Relaxed structures: Y5Si3

In Y5Si3, one Si atom in 12 was replaced by Ti or Ir. All runs used one cell of 32 atoms, in which the atoms and the lattice relaxed.

Ti substituting for Si in Y5Si3 (P63/mcm), 1 in 12, spin-polarized, relaxed in r2SCAN:
{"group": "Amm2", "cell": {"a": 12.754, "b": 14.868, "c": 8.445}, "sites": [["Si", "2a", 0, 0, 0.6093], ["Si", "4c", 0.2758, 0, 0.404], ["Si", "4d", 0, 0.1955, 0.1997], ["Si", "4e", 0.5, 0.1948, 0.1917], ["Si", "8f", 0.244, 0.1964, 0.8057], ["Ti", "2b", 0.5, 0, 0.5809], ["Y", "2a", 0, 0, 0.2444], ["Y", "2b", 0.5, 0, 0.2291], ["Y", "4c", 0.2488, 0, 0.7582], ["Y", "4d", 0, 0.1234, 0.8802], ["Y", "4e", 0.5, 0.1238, 0.8713], ["Y", "8f", 0.1246, 0.1641, 0.502], ["Y", "8f", 0.249, 0.1223, 0.1247], ["Y", "8f", 0.3744, 0.1773, 0.4991]]}

Ti substituting for Si in Y5Si3 (P63/mcm), 1 in 12, spin-polarized, relaxed in PBEsol:
{"group": "Amm2", "cell": {"a": 12.534, "b": 14.676, "c": 8.348}, "sites": [["Si", "2a", 0, 0, 0.608], ["Si", "4c", 0.2735, 0, 0.4049], ["Si", "4d", 0, 0.1972, 0.1995], ["Si", "4e", 0.5, 0.1953, 0.1939], ["Si", "8f", 0.2439, 0.1969, 0.8046], ["Ti", "2b", 0.5, 0, 0.5774], ["Y", "2a", 0, 0, 0.2435], ["Y", "2b", 0.5, 0, 0.2323], ["Y", "4c", 0.2488, 0, 0.7579], ["Y", "4d", 0, 0.1231, 0.8801], ["Y", "4e", 0.5, 0.1219, 0.8698], ["Y", "8f", 0.1247, 0.1633, 0.5017], ["Y", "8f", 0.2496, 0.1223, 0.1251], ["Y", "8f", 0.3739, 0.1776, 0.5002]]}

Ti substituting for Si in Y5Si3 (P63/mcm), 1 in 12, spin-polarized, relaxed in HSE06:
{"group": "Amm2", "cell": {"a": 12.727, "b": 14.827, "c": 8.437}, "sites": [["Si", "2a", 0, 0, 0.609], ["Si", "4c", 0.2738, 0, 0.4039], ["Si", "4d", 0, 0.1958, 0.2], ["Si", "4e", 0.5, 0.1953, 0.1931], ["Si", "8f", 0.2443, 0.1968, 0.8052], ["Ti", "2b", 0.5, 0, 0.5772], ["Y", "2a", 0, 0, 0.2439], ["Y", "2b", 0.5, 0, 0.2291], ["Y", "4c", 0.2484, 0, 0.7587], ["Y", "4d", 0, 0.1229, 0.8806], ["Y", "4e", 0.5, 0.1231, 0.8737], ["Y", "8f", 0.1241, 0.164, 0.5022], ["Y", "8f", 0.2489, 0.1219, 0.1238], ["Y", "8f", 0.374, 0.1771, 0.499]]}

Ir substituting for Si in Y5Si3 (P63/mcm), 1 in 12, relaxed in r2SCAN:
{"group": "Amm2", "cell": {"a": 12.792, "b": 14.719, "c": 8.396}, "sites": [["Ir", "2b", 0.5, 0, 0.6004], ["Si", "2a", 0, 0, 0.6044], ["Si", "4c", 0.256, 0, 0.3963], ["Si", "4d", 0, 0.1964, 0.1972], ["Si", "4e", 0.5, 0.195, 0.1962], ["Si", "8f", 0.2465, 0.1975, 0.8041], ["Y", "2a", 0, 0, 0.2425], ["Y", "2b", 0.5, 0, 0.2599], ["Y", "4c", 0.2527, 0, 0.7504], ["Y", "4d", 0, 0.1223, 0.8771], ["Y", "4e", 0.5, 0.1188, 0.8691], ["Y", "8f", 0.1243, 0.1661, 0.4998], ["Y", "8f", 0.2505, 0.1219, 0.1216], ["Y", "8f", 0.3754, 0.1691, 0.5046]]}

Ir substituting for Si in Y5Si3 (P63/mcm), 1 in 12, relaxed in PBEsol:
{"group": "Amm2", "cell": {"a": 12.553, "b": 14.568, "c": 8.321}, "sites": [["Ir", "2b", 0.5, 0, 0.5996], ["Si", "2a", 0, 0, 0.6036], ["Si", "4c", 0.2552, 0, 0.397], ["Si", "4d", 0, 0.197, 0.1975], ["Si", "4e", 0.5, 0.1956, 0.1966], ["Si", "8f", 0.2467, 0.1981, 0.8038], ["Y", "2a", 0, 0, 0.2421], ["Y", "2b", 0.5, 0, 0.257], ["Y", "4c", 0.2523, 0, 0.7511], ["Y", "4d", 0, 0.1223, 0.8771], ["Y", "4e", 0.5, 0.1192, 0.8695], ["Y", "8f", 0.1247, 0.166, 0.4999], ["Y", "8f", 0.2508, 0.1221, 0.1218], ["Y", "8f", 0.3751, 0.1687, 0.5044]]}

Ir substituting for Si in Y5Si3 (P63/mcm), 1 in 12, relaxed in HSE06:
{"group": "Amm2", "cell": {"a": 12.76, "b": 14.706, "c": 8.373}, "sites": [["Ir", "2b", 0.5, 0, 0.5987], ["Si", "2a", 0, 0, 0.6039], ["Si", "4c", 0.257, 0, 0.3977], ["Si", "4d", 0, 0.1968, 0.1978], ["Si", "4e", 0.5, 0.1951, 0.1964], ["Si", "8f", 0.246, 0.1979, 0.8037], ["Y", "2a", 0, 0, 0.2419], ["Y", "2b", 0.5, 0, 0.2607], ["Y", "4c", 0.2531, 0, 0.7509], ["Y", "4d", 0, 0.122, 0.8777], ["Y", "4e", 0.5, 0.1183, 0.8687], ["Y", "8f", 0.124, 0.1659, 0.5], ["Y", "8f", 0.2504, 0.1214, 0.1211], ["Y", "8f", 0.3755, 0.17, 0.5043]]}
